Monoclinic CdCo7O8 from first principles

The starting structure is that of MgZn7O8 (P3m1), with Zn replaced by Co, and Mg replaced by Cd.

VASP relaxed the atoms and the lattice in PBE+U, with PBE PAW potentials (O, Co, Cd), a 520 eV cutoff, Gaussian smearing of 0.05 eV, U = 3.32 eV on Co d and 4×4×4 k-points along the computed cell's own vectors. r2SCAN was run once at that geometry, with no U, from the same starting spins. The spins are collinear and spin–orbit coupling is left out, so no moment has an orbital part. An atom's moment is the part within a sphere round it, so the atoms' moments needn't add up to the cell's. In a test, such moments on V to Ni lay typically 0.2 to 0.4 μB from measured ordered moments. In a test, a search of spin orders like the one below ended with antiparallel spins for three in four known antiferromagnets, and with parallel ones for seven in eight ferromagnets.

Computing times, on virtual CPUs of a shared Intel Xeon server
Method | k-points | Work | Runs | Total CPU time
PBE+U (VASP) | 4×4×4 | 1 cell of 16 atoms, relaxed | 7 | 1.7 h
r2SCAN (VASP) | 4×4×4 | 1 cell of 16 atoms, fixed geometry | 1 | 36 min
A total includes any relaxation, mostly from another method's geometry, and further runs for band edges, spin states, other properties or references, whose cells and meshes can differ.

The relaxed crystal lies within 0.1 Å of the higher symmetry P3m1. In a test of crystals so near a higher symmetry, about one in twenty had stopped over 1 meV per atom short of its minimum. The PBE+U formation energy is against the pure elements, each relaxed by the same method but with no U on Co. It includes the fitted corrections of Wang et al. (2021) that the Materials Project uses: −0.687 eV for each O and −1.638 eV for each Co. In a test on known compounds, such values lay typically 0.05 eV per atom from measured enthalpies, and over 0.18 in one case of ten. It doesn't show whether the crystal is stable against other compounds.

The crystal is monoclinic, Cm (No. 8), with a = 11.463 Å, b = 6.641 Å, c = 5.336 Å, β = 90.0°. These and the sites are of the conventional cell, and the computed one has 16 atoms.

Element | Site | Position | Spin moment in PBE+U (μB) | Spin moment in r2SCAN (μB)
O | 2a | 0.9993, 0, 0.0781 | 0.04 | 0.06
O | 2a | 0.3333, 0, 0.6233 | 0.00 | 0.01
O | 2a | 0.4988, 0, 0.1242 | 0.00 | 0.01
O | 4b | 0.2503, 0.2478, 0.1249 | 0.00 | 0.00
O | 4b | 0.0898, 0.2704, 0.6289 | 0.04 | 0.06
O | 2a | 0.8204, 0, 0.6304 | 0.05 | 0.08
Co | 4b | 0.2507, 0.2480, 0.5010 | 2.65 | 2.57
Co | 4b | 0.0858, 0.2563, 0.0014 | 2.65 | 2.57
Co | 2a | 0.8289, 0, 0.9999 | −2.63 | −2.54
Co | 2a | 0.4986, 0, 0.5014 | −2.62 | −2.53
Co | 2a | 0.3337, 0, 0.0022 | −2.65 | −2.55
Cd | 2a | 0.0004, 0, 0.4960 | 0.00 | 0.00

Net spin moment of the 16-atom cell: PBE+U gives 3.00 μB, r2SCAN gives 3.02 μB
Formation energy: PBE+U gives −1.288 eV/atom
Volume: PBE+U gives 12.69 Å³ per atom

In PBE+U the state given has antiparallel spins that don't cancel, and a gap at the computed k-points. Its spins started with sizes of 4 μB on Co. The crystal was first relaxed from a start with parallel spins, and two other patterns of signs were then tried at that geometry. The lower lay 49 meV per atom of Co below the first state, so it was relaxed in its turn and is the one given. The first had parallel spins, with a net moment of 21.00 μB for this cell. An order that wasn't tried may lie lower. The relaxation kept the symmetry of the atoms and their starting spins. Any distortions of under 0.02 Å were then averaged out. The crystal started in the space group P3m1 and ended in Cm. That change may belong to this one state at 0 K, and need not be seen in a sample.